Relaxed structures: In2TeSe

In a sheet of In2TeSe, every In atom was replaced by Al or Ga. Each began in the structure of In2TeSe, and the atoms and the in-plane lattice relaxed within its symmetry.

A sheet of In2TeSe, relaxed in PBEsol (Quantum ESPRESSO):
12
Lattice="10.9167 -0.0039 0 -0.7852 4.0692 0 0 0 18.6808" pbc="T T F"
Te 5.453 3.162 6.489
Se 2.275 0.439 6.663
Se 9.389 1.812 6.71
In 7.077 1.366 7.939
In 3.022 2.693 7.88
In 10.123 4.064 7.929
In 0.037 0.007 10.696
In 7.029 1.356 10.706
In 3.027 2.694 10.652
Se 2.338 0.451 11.9
Te 5.385 3.149 12.124
Te 9.395 1.813 12.179

A sheet of In2TeSe, relaxed in LDA (CP2K):
12
Lattice="10.8419 -0.0042 0 -0.7799 4.042 0 0 0 18.6808" pbc="T T F"
Te 5.416 3.141 6.511
Se 2.258 0.436 6.677
Se 9.324 1.799 6.724
In 2.999 2.675 7.892
In 10.053 4.036 7.942
In 7.03 1.357 7.954
In 3.004 2.676 10.638
In 0.038 0.007 10.683
In 6.982 1.347 10.696
Se 2.322 0.448 11.885
Te 5.346 3.128 12.104
Te 9.333 1.801 12.16

A sheet of Al2TeSe, relaxed in PBEsol (Quantum ESPRESSO):
12
Lattice="10.257 -0.0055 0 -0.7384 3.8269 0 0 0 18.2863" pbc="T T F"
Te 5.116 2.972 6.521
Se 2.129 0.411 6.679
Se 8.837 1.705 6.726
Al 6.679 1.289 7.847
Al 2.802 2.525 7.801
Al 9.516 3.821 7.839
Al 0.054 0.011 10.404
Al 6.616 1.277 10.406
Al 2.811 2.527 10.365
Se 2.194 0.423 11.508
Te 5.052 2.959 11.709
Te 8.839 1.706 11.788

A sheet of Al2TeSe, relaxed in LDA (CP2K):
12
Lattice="10.1925 -0.0056 0 -0.7338 3.803 0 0 0 18.2863" pbc="T T F"
Te 5.086 2.954 6.545
Se 2.113 0.408 6.699
Se 8.78 1.694 6.748
Al 2.785 2.51 7.812
Al 6.637 1.281 7.861
Al 9.456 3.797 7.852
Al 0.056 0.011 10.393
Al 6.573 1.268 10.398
Al 2.793 2.511 10.352
Se 2.18 0.421 11.485
Te 5.018 2.941 11.686
Te 8.786 1.695 11.761

A sheet of Ga2TeSe, relaxed in PBEsol (Quantum ESPRESSO):
12
Lattice="10.2772 -0.0059 0 -0.74 3.8352 0 0 0 18.1345" pbc="T T F"
Te 5.134 2.98 6.517
Se 2.134 0.412 6.673
Se 8.844 1.706 6.719
Ga 6.676 1.288 7.842
Ga 2.829 2.535 7.789
Ga 9.532 3.828 7.838
Ga 2.837 2.536 10.221
Ga 0.044 0.008 10.265
Ga 6.62 1.277 10.268
Se 2.196 0.424 11.363
Te 8.851 1.708 11.626
Te 5.068 2.967 11.563

A sheet of Ga2TeSe, relaxed in LDA (CP2K):
12
Lattice="10.2204 -0.0063 0 -0.7361 3.8148 0 0 0 18.1345" pbc="T T F"
Te 5.107 2.964 6.544
Se 2.121 0.409 6.694
Se 8.795 1.697 6.74
Ga 2.812 2.521 7.801
Ga 9.478 3.807 7.85
Ga 6.641 1.281 7.856
Ga 2.818 2.522 10.209
Ga 0.044 0.009 10.253
Ga 6.584 1.27 10.258
Se 2.183 0.421 11.342
Te 5.038 2.951 11.538
Te 8.805 1.699 11.602
